Relaxed structures: LaYCr2O6

In LaYCr2O6 at 5 GPa, every Y atom was replaced by Sc or Bi. Each began in the structure of LaYCr2O6, and the atoms and the lattice relaxed at 5 GPa within its symmetry.

LaScCr2O6 (R3), at 5 GPa, spin-polarized, relaxed in PBE (Quantum ESPRESSO):
{"group": "R3", "cell": {"a": 5.353, "c": 13.389}, "sites": [["Cr", "3a", 0, 0, 0.2534], ["Cr", "3a", 0, 0, 0.7484], ["La", "3a", 0, 0, 0.4932], ["O", "9b", 0.0002, 0.3831, 0.0034], ["O", "9b", 0.0168, 0.5759, 0.5105], ["Sc", "3a", 0, 0, 0.9634]]}

LaBiCr2O6 (R3), at 5 GPa, spin-polarized, relaxed in PBE (Quantum ESPRESSO):
{"group": "R3", "cell": {"a": 5.517, "c": 13.196}, "sites": [["Bi", "3a", 0, 0, 0.0166], ["Cr", "3a", 0, 0, 0.2512], ["Cr", "3a", 0, 0, 0.7498], ["La", "3a", 0, 0, 0.5029], ["O", "9b", 0.0983, 0.3341, 0.3325], ["O", "9b", 0.1088, 0.764, 0.8274]]}
